Relaxed structures: TaMoS2Se2

Sheets with different numbers of (001) layers were taken from layered TaMoS2Se2, stacked as in the bulk. Indices refer to the conventional cell of the ordered crystal (P2/m). On the hexagonal axes of the simpler crystal in which Mo and Ta aren't told apart, (001) is of the type {0001}. Each sheet stands free in vacuum, and its atoms and in-plane lattice relaxed.

TaMoS2Se2 (P2/m), relaxed in rVV10:
{"group": "P2/m", "cell": {"a": 5.843, "b": 3.367, "c": 12.643, "beta": 90.35}, "sites": [["Mo", "2m", 0.3313, 0, 0.7394], ["S", "2m", 0.3414, 0, 0.3829], ["S", "2n", 0.1673, 0.5, 0.6192], ["Se", "2m", 0.3358, 0, 0.1248], ["Se", "2n", 0.1684, 0.5, 0.8741], ["Ta", "2n", 0.1708, 0.5, 0.2637]]}

A sheet of TaMoS2Se2 (P2/m), 1 layer, relaxed in r2SCAN+D3(BJ):
6
Lattice="3.3304 0 0 0 5.7748 0 0 0 16.2624" pbc="T T F"
Se 0 1.933 6.525
Se 1.665 4.792 6.555
Ta 1.665 0.984 8.249
Mo 0 3.833 8.216
S 0 1.939 9.736
S 1.665 4.782 9.706

A sheet of TaMoS2Se2 (P2/m), 1 layer, relaxed in rVV10:
6
Lattice="3.3712 0 0 0 5.8461 0 0 0 16.2624" pbc="T T F"
Se 0 1.956 6.498
Se 1.686 4.853 6.52
Mo 0 3.886 8.219
Ta 1.686 0.987 8.256
S 1.686 4.841 9.735
S 0 1.964 9.76

A sheet of TaMoS2Se2 (P2/m), 2 layers, relaxed in r2SCAN+D3(BJ):
12
Lattice="3.3249 0 0 0 5.7678 0 0 0 22.4917" pbc="T T F"
Se 0 1.918 6.54
Se 1.662 4.772 6.569
Mo 0 3.815 8.235
Ta 1.662 0.967 8.264
S 1.662 4.765 9.72
S 0 1.923 9.754
S 0 3.771 12.738
S 1.662 0.93 12.771
Ta 1.662 4.727 14.228
Mo 0 1.879 14.257
Se 1.662 0.923 15.922
Se 0 3.777 15.952

A sheet of TaMoS2Se2 (P2/m), 2 layers, relaxed in rVV10:
12
Lattice="3.3681 0 0 0 5.8421 0 0 0 22.4917" pbc="T T F"
Se 0 1.94 6.495
Se 1.684 4.833 6.515
Mo 0 3.87 8.219
Ta 1.684 0.968 8.252
S 1.684 4.825 9.733
S 0 1.949 9.759
S 0 3.818 12.732
S 1.684 0.943 12.759
Ta 1.684 4.799 14.239
Mo 0 1.898 14.273
Se 1.684 0.935 15.977
Se 0 3.827 15.996
